Relaxed structures: SnSi6C4Ge3

In SnSi6C4Ge3, every Sn atom was replaced by Zr, Hf or Pb. Each began in the structure of SnSi6C4Ge3, and the atoms and the lattice relaxed within its symmetry.

PbSi6C4Ge3 (R3m), held on the lattice of SnSi6C4Ge3, relaxed in PBE (VASP):
{"group": "R3m", "cell": {"a": 3.177, "c": 71.297}, "sites": [["C", "3a", 0, 0, 0.162], ["C", "3a", 0, 0, 0.5303], ["C", "3a", 0, 0, 0.7934], ["C", "3a", 0, 0, 0.9518], ["Ge", "3a", 0, 0, 0.2435], ["Ge", "3a", 0, 0, 0.4167], ["Ge", "3a", 0, 0, 0.6682], ["Pb", "3a", 0, 0, 0.7113], ["Si", "3a", 0, 0, 0.1883], ["Si", "3a", 0, 0, 0.2778], ["Si", "3a", 0, 0, 0.4513], ["Si", "3a", 0, 0, 0.5568], ["Si", "3a", 0, 0, 0.8198], ["Si", "3a", 0, 0, 0.9788]]}
